Crystal record: CrRh8 (I4/mmm)

The starting structure is a calculated one, made by putting other elements into a structure from the Materials Project or the Crystallography Open Database and relaxing it with the learned potential PET-OMat.

We optimised the atoms and lattice with plane-wave r2SCAN in our DFT code, keeping the symmetry. We then ran the hybrid HSE06 (our DFT code) on the result. For comparison we relaxed it with PBEsol (our DFT code) and the machine-learned potential PET-OMat-S.

Computing times, on virtual CPUs of a shared AMD EPYC server
Method | k-points | One run
r2SCAN (our DFT code) | 9×9×9 | 69 s on 1 CPU
r2SCAN (VASP) | 9×9×9 | not given
PBEsol (our DFT code) | 9×9×9 | 52 s on 1 CPU
mBEEF (VASP) | 9×9×9 | not given
r2SCAN+rVV10 (our DFT code) | 9×9×9 | 47 s on 1 CPU
HSE06 (our DFT code) | 9×9×9 | 52 s on 16 CPUs
HISS (our DFT code) | 9×9×9 | 52 s on 16 CPUs
PET-OMat-S | n/a | under 1 s on 1 CPU
One run is the wall time to compute the 9-atom cell from scratch, at fixed geometry with those k-points, plus any analysis of its bands, orbitals and charges, which differs between methods.

The properties listed below are for a state with no moment on Cr. HSE06 tends to make a metal's bands too wide and its moments too large, so a GGA is often nearer to measurement. The density of states is a broadened average over interpolated bands, and can be 20% or more from the value at the Fermi level itself.

{"space_group": "I4/mmm (No. 139)", "abc_angstrom": [8.021, 8.021, 3.766], "angles": [90, 90, 90], "sites": [["Cr", "2a", 0, 0, 0], ["Rh", "8h", 0.339, 0.339, 0], ["Rh", "8i", 0, 0.3292, 0]]}

Property | r2SCAN | HSE06 | PBEsol | PET-OMat-S
Formation energy (eV/atom) | −0.034 | n/a | −0.066 | −0.063
Volume per atom (Å³) | 13.46 | n/a | 13.26 | 13.77
Bulk modulus (GPa) | n/a | n/a | 295 | 230
Density of states at E_F (states/eV per atom) | 0.96 | 0.68 | 1.01 | n/a
Shear modulus (GPa) | n/a | n/a | 175 | 145
Debye temperature from elasticity (K) | n/a | n/a | 530 | 484
Highest phonon at Γ (cm⁻¹) | n/a | n/a | 257 | 241

It has no band gap in r2SCAN, and the states at the Fermi level are mainly Rh d. It has none in HSE06 or HISS either.

At 0 K, PBEsol finds no imaginary vibration at the zone centre.